Relaxed structures: Au3Ag4

In Au3Ag4, every Ag atom was replaced by Mg, Pd or Cd. Each began in the structure of Au3Ag4, and the atoms and the lattice relaxed within its symmetry.

Au3Ag4 (I4/mmm), unstable to distortion according to a learned potential, relaxed in r2SCAN:
{"group": "I4/mmm", "cell": {"a": 3.453, "c": 20.632}, "sites": [["Ag", "4e", 0, 0, 0.1431], ["Ag", "4e", 0, 0, 0.4285], ["Au", "2a", 0, 0, 0], ["Au", "4e", 0, 0, 0.2861]]}

Au3Ag4 (I4/mmm), unstable to distortion according to a learned potential, relaxed in PBEsol:
{"group": "I4/mmm", "cell": {"a": 3.4, "c": 20.514}, "sites": [["Ag", "4e", 0, 0, 0.1429], ["Ag", "4e", 0, 0, 0.4286], ["Au", "2a", 0, 0, 0], ["Au", "4e", 0, 0, 0.286]]}

Au3Ag4 (I4/mmm), unstable to distortion according to a learned potential, relaxed in HSE12s:
{"group": "I4/mmm", "cell": {"a": 3.456, "c": 20.977}, "sites": [["Ag", "4e", 0, 0, 0.1435], ["Ag", "4e", 0, 0, 0.4289], ["Au", "2a", 0, 0, 0], ["Au", "4e", 0, 0, 0.2856]]}

Au3Ag4 (I4/mmm), unstable to distortion according to a learned potential, relaxed in HSE06:
{"group": "I4/mmm", "cell": {"a": 3.45, "c": 20.926}, "sites": [["Ag", "4e", 0, 0, 0.1434], ["Ag", "4e", 0, 0, 0.4288], ["Au", "2a", 0, 0, 0], ["Au", "4e", 0, 0, 0.2857]]}

Au3Mg4 (I4/mmm), relaxed in PBEsol:
{"group": "I4/mmm", "cell": {"a": 3.519, "c": 20.613}, "sites": [["Au", "2a", 0, 0, 0], ["Au", "4e", 0, 0, 0.2924], ["Mg", "4e", 0, 0, 0.1548], ["Mg", "4e", 0, 0, 0.431]]}

Au3Mg4 (I4/mmm), relaxed in HSE06:
{"group": "I4/mmm", "cell": {"a": 3.55, "c": 20.733}, "sites": [["Au", "2a", 0, 0, 0], ["Au", "4e", 0, 0, 0.293], ["Mg", "4e", 0, 0, 0.1544], ["Mg", "4e", 0, 0, 0.4314]]}

Au3Pd4 (I4/mmm), unstable to distortion according to a learned potential, relaxed in r2SCAN:
{"group": "I4/mmm", "cell": {"a": 3.345, "c": 20.212}, "sites": [["Au", "2a", 0, 0, 0], ["Au", "4e", 0, 0, 0.2878], ["Pd", "4e", 0, 0, 0.1409], ["Pd", "4e", 0, 0, 0.4286]]}

Au3Pd4 (I4/mmm), unstable to distortion according to a learned potential, relaxed in PBEsol:
{"group": "I4/mmm", "cell": {"a": 3.31, "c": 20.055}, "sites": [["Au", "2a", 0, 0, 0], ["Au", "4e", 0, 0, 0.2876], ["Pd", "4e", 0, 0, 0.1409], ["Pd", "4e", 0, 0, 0.4286]]}

Au3Pd4 (I4/mmm), unstable to distortion according to a learned potential, relaxed in HSE06:
{"group": "I4/mmm", "cell": {"a": 3.309, "c": 20.661}, "sites": [["Au", "2a", 0, 0, 0], ["Au", "4e", 0, 0, 0.2879], ["Pd", "4e", 0, 0, 0.1407], ["Pd", "4e", 0, 0, 0.4286]]}

Au3Cd4 (I4/mmm), relaxed in PBEsol:
{"group": "I4/mmm", "cell": {"a": 3.574, "c": 20.558}, "sites": [["Au", "2a", 0, 0, 0], ["Au", "4e", 0, 0, 0.2875], ["Cd", "4e", 0, 0, 0.1481], ["Cd", "4e", 0, 0, 0.4296]]}

Au3Cd4 (I4/mmm), relaxed in HSE12s:
{"group": "I4/mmm", "cell": {"a": 3.584, "c": 21.36}, "sites": [["Au", "2a", 0, 0, 0], ["Au", "4e", 0, 0, 0.2871], ["Cd", "4e", 0, 0, 0.1499], ["Cd", "4e", 0, 0, 0.4298]]}

Au3Cd4 (I4/mmm), relaxed in HSE06:
{"group": "I4/mmm", "cell": {"a": 3.59, "c": 21.22}, "sites": [["Au", "2a", 0, 0, 0], ["Au", "4e", 0, 0, 0.2873], ["Cd", "4e", 0, 0, 0.1497], ["Cd", "4e", 0, 0, 0.4297]]}

Au3Cd4 (I4/mmm), held on the lattice of Au3Ag4, relaxed in r2SCAN:
{"group": "I4/mmm", "cell": {"a": 3.453, "c": 20.632}, "sites": [["Au", "2a", 0, 0, 0], ["Au", "4e", 0, 0, 0.2874], ["Cd", "4e", 0, 0, 0.1468], ["Cd", "4e", 0, 0, 0.4296]]}

Au3Cd4 (I4/mmm), held on the lattice of Au3Ag4, relaxed in PBEsol:
{"group": "I4/mmm", "cell": {"a": 3.4, "c": 20.514}, "sites": [["Au", "2a", 0, 0, 0], ["Au", "4e", 0, 0, 0.2869], ["Cd", "4e", 0, 0, 0.1463], ["Cd", "4e", 0, 0, 0.4294]]}

Au3Cd4 (I4/mmm), held on the lattice of Au3Ag4, relaxed in HSE06:
{"group": "I4/mmm", "cell": {"a": 3.45, "c": 20.926}, "sites": [["Au", "2a", 0, 0, 0], ["Au", "4e", 0, 0, 0.2868], ["Cd", "4e", 0, 0, 0.1475], ["Cd", "4e", 0, 0, 0.4294]]}
